Relaxed structures: Pt5S2Se8

In Pt5S2Se8, one Pt atom in 10 (site 1 of 5) was replaced by V, Cr or Bi. All runs used one cell of 30 atoms, in which the atoms and the lattice relaxed.

Pt5S2Se8 (P1), relaxed in rVV10:
30
Lattice="0.006 3.7818 5.1451 -0.0073 3.785 -5.1476 -16.3853 -1.889 -0.017" pbc="T T T"
Pt -0.081 3.785 -5.124
Se -14.244 1.896 -3.873
Se -4.364 3.786 -3.781
Se -12.018 1.894 -1.385
Se -8.68 3.785 -1.405
Se -15.363 0.002 -1.345
Se -15.364 3.786 -1.346
S -5.401 1.893 -1.224
S -2.225 3.784 -1.17
S -5.401 5.676 -1.225
Pt -13.13 0.002 -0.055
Pt -9.802 1.893 -0.079
Pt -13.131 3.786 -0.057
Pt -9.802 5.677 -0.08
Pt -6.483 0.001 -0.046
Pt -3.285 1.892 0.034
Pt -6.483 3.784 -0.047
Pt -0.074 3.783 0.022
Pt -3.286 5.676 0.033
Se -7.606 1.893 1.246
Se -10.913 3.785 1.249
Se -7.607 5.677 1.245
Se -10.912 0.002 1.251
Se -14.237 1.894 1.273
Se -1.131 1.892 1.386
Se -4.357 3.784 1.365
Se -1.132 5.675 1.385
Se -8.673 3.783 3.741
Se -12.011 1.892 3.761
S -2.218 3.782 3.976

V substituting for Pt (site 1 of 5) in Pt5S2Se8 (P1), 1 in 10, spin-polarized, relaxed in rVV10:
30
Lattice="0.0102 3.7614 5.2163 -0.0063 3.7673 -5.2204 -16.2821 -1.8906 -0.02" pbc="T T T"
Se -14.194 1.882 -3.942
Se -4.317 3.763 -3.833
Se -15.27 -0.032 -1.383
Se -11.943 1.877 -1.413
Se -15.27 3.79 -1.377
Se -8.613 3.758 -1.413
S -5.344 1.873 -1.221
S -2.195 3.759 -1.165
S -5.346 5.641 -1.227
Pt -13.06 -0.012 -0.068
Pt -9.744 1.877 -0.078
Pt -13.058 3.767 -0.068
Pt -9.734 5.641 -0.08
Pt -6.43 -0.006 -0.039
V -0.216 0.012 -0.044
Pt -3.235 1.876 0.048
Pt -6.42 3.757 -0.043
Pt -0.06 3.767 0.014
Pt -3.238 5.642 0.044
Se -10.853 -0.005 1.255
Se -14.142 1.878 1.263
Se -7.551 1.878 1.263
Se -10.85 3.76 1.253
Se -7.549 5.641 1.256
Se -1.083 1.878 1.44
Se -4.308 3.759 1.387
Se -1.088 5.66 1.43
Se -11.937 1.873 3.824
Se -8.606 3.755 3.807
S -2.231 3.752 3.985

Cr substituting for Pt (site 1 of 5) in Pt5S2Se8 (P1), 1 in 10, spin-polarized, relaxed in rVV10:
30
Lattice="-0.0034 3.7699 5.1749 0.0053 3.7654 -5.1719 -16.3273 -1.8879 0.0168" pbc="T T T"
Se -14.204 1.877 -3.875
Se -4.319 3.764 -3.78
Se -11.975 1.881 -1.378
Se -8.646 3.765 -1.383
Se -15.323 -0.022 -1.34
Se -15.322 3.782 -1.34
S -5.375 1.884 -1.198
S -5.373 5.649 -1.198
S -2.213 3.767 -1.149
Pt -9.772 1.882 -0.053
Pt -9.768 5.649 -0.054
Pt -13.099 -0.009 -0.045
Pt -6.453 -0.002 -0.019
Cr -0.113 0 -0.008
Pt -13.098 3.77 -0.044
Pt -6.448 3.766 -0.018
Pt -0.069 3.767 0.013
Pt -3.255 1.879 0.059
Pt -3.253 5.654 0.06
Se -10.886 -0.003 1.272
Se -14.187 1.88 1.282
Se -7.575 1.882 1.281
Se -10.884 3.765 1.273
Se -7.577 5.649 1.278
Se -1.092 1.867 1.406
Se -4.327 3.767 1.402
Se -1.091 5.667 1.407
Se -11.987 1.883 3.807
Se -8.649 3.768 3.793
S -2.224 3.77 4.004

Bi substituting for Pt (site 1 of 5) in Pt5S2Se8 (P1), 1 in 10, relaxed in rVV10:
30
Lattice="0.0106 3.8159 5.2299 -0.0122 3.8012 -5.2334 -16.5194 -1.9012 -0.0304" pbc="T T T"
Se -14.069 1.899 -3.905
Se -4.446 3.801 -3.81
Se -15.348 0.199 -1.547
Se -12.02 1.904 -1.46
Se -15.347 3.615 -1.547
Se -8.742 3.809 -1.42
S -5.479 1.914 -1.168
S -5.476 5.704 -1.176
S -2.288 3.808 -1.134
Pt -13.176 0.026 -0.138
Pt -9.847 1.905 -0.091
Pt -13.175 3.788 -0.14
Pt -9.872 5.715 -0.111
Pt -6.553 0 -0.008
Bi -0.085 0 -0.007
Pt -6.568 3.811 -0.02
Pt -0.071 3.809 0
Pt -3.38 1.925 0.098
Pt -3.379 5.693 0.096
Se -10.983 0.012 1.2
Se -14.323 1.908 1.203
Se -10.981 3.803 1.196
Se -7.673 1.906 1.282
Se -7.7 5.715 1.259
Se -4.47 3.812 1.429
Se -1.253 2.096 1.533
Se -1.253 5.523 1.532
Se -12.067 1.915 3.786
Se -8.712 3.816 3.826
S -2.55 3.817 3.996
